Crystal record: Mn6AlIn (Pm-3)

Mn6AlIn was modelled from Nb3Al (Pm-3n) by replacing 50% of the Al by In in an ordered pattern, then replacing Nb by Mn.

Structure relaxed by PBE in the program VASP. Also run on that structure: r2SCAN (VASP). Relaxed separately: the machine-learned potential SevenNet-l3i5.

Computing times, on virtual CPUs of a shared server
Method | k-points | One run
PBE (VASP) | 7×7×7 | 2.1 min on 4 CPUs
r2SCAN (VASP) | 7×7×7 | 3.5 min on 4 CPUs
SevenNet-l3i5 | n/a | under 1 s on 1 CPU
One run is the wall time to compute the 8-atom cell from scratch, at fixed geometry with those k-points, plus any analysis of its bands, orbitals and charges, which differs between methods.

The density of states is a broadened average over interpolated bands, and can be 20% or more from the value at the Fermi level itself. The formation energy's elemental references include antiferromagnetic fcc Mn. The spins were started parallel, and another order may lie lower.

Property | PBE | SevenNet-l3i5 | r2SCAN
Formation energy (eV/atom) | 0.197 | 0.063 | n/a
Spin moment per atom (μB) | 0.48 | n/a | 2.06
Volume per atom (Å³) | 12.47 | 12.51 | n/a
Bulk modulus (GPa) | n/a | 128 | n/a
Density of states at E_F (states/eV per atom) | 1.48 | n/a | 1.03

It has no band gap in PBE, and the states at the Fermi level are mainly Mn d.

At 0 K, SevenNet-l3i5 finds a vibration that is very soft or unstable. In PBE it is unstable against its elements.

The crystal is cubic, Pm-3 (No. 200), with a = 4.638 Å. Its sites are In 1a (0, 0, 0); Al 1b (1/2, 1/2, 1/2); Mn 6f (0, 1/2, 0.269).